Tetragonal BaSrPb from first principles

This crystal was modelled from BaCaPb (P4/nmm) by replacing Ca by Sr.

r2SCAN: meta-GGA DFT (our DFT code), gave the structure
G0W0@r2SCAN: many-body GW (VASP), at the r2SCAN geometry
PBEsol: plane-wave DFT (our DFT code), relaxed for itself
PET-OMat-S: machine-learned potential, relaxed for itself

Computing times, on virtual CPUs of a shared AMD EPYC server
Method | k-points | One run
r2SCAN (our DFT code) | 7×7×4 | 61 s on 1 CPU
r2SCAN (VASP) | 7×7×4 | not given
PBEsol (our DFT code) | 7×7×4 | 37 s on 1 CPU
SCAN (VASP) | 7×7×4 | not given
HSE06 (our DFT code) | 7×7×4 | 57 s on 6 CPUs
HISS (our DFT code) | 7×7×4 | 57 s on 6 CPUs
G0W0@r2SCAN (VASP) | 4×4×2 | not given
PET-OMat-S | n/a | under 1 s on 1 CPU
One run is the wall time to compute the 6-atom cell from scratch, at fixed geometry with those k-points, plus any analysis of its bands, orbitals and charges, which differs between methods.

The G0W0@r2SCAN gap is rough, as its basis and k-mesh aren't fully converged. Spin-orbit coupling is left out of the properties listed below, though the crystal holds Pb.

Property | r2SCAN | G0W0@r2SCAN | PBEsol | PET-OMat-S
Band gap (eV) | 0.30 | 0.56 | 0.00 | n/a
Formation energy (eV/atom) | −0.721 | n/a | −0.558 | −0.527
Volume per atom (Å³) | 43.69 | n/a | 41.76 | 44.73
Bulk modulus (GPa) | 23 | n/a | 22 | 19
Harmonic-mean electron mass (m_e) | 0.116 | n/a | n/a | n/a
Harmonic-mean hole mass (m_e) | 0.20 | n/a | n/a | n/a

In r2SCAN the gap is direct; the valence edge is mainly Pb p; the conduction edge is mainly Ba d. QSGW in the program VASP has no result, as its cycles of GW didn't settle.

At 0 K, PBEsol finds no imaginary vibration at the zone centre.

The crystal is tetragonal (P4/nmm). Its primitive cell in JSON:
{"lattice_angstrom": [[5.4947, 0.0, 0.0], [0.0, 5.4947, 0.0], [0.0, 0.0, 8.6822]], "species": ["Sr", "Sr", "Ba", "Ba", "Pb", "Pb"], "fractional": [[0.0, 0.0, 0.0], [0.5, 0.5, 0.0], [0.5, 0.0, 0.3654], [0.0, 0.5, 0.6346], [0.5, 0.0, 0.765], [0.0, 0.5, 0.235]]}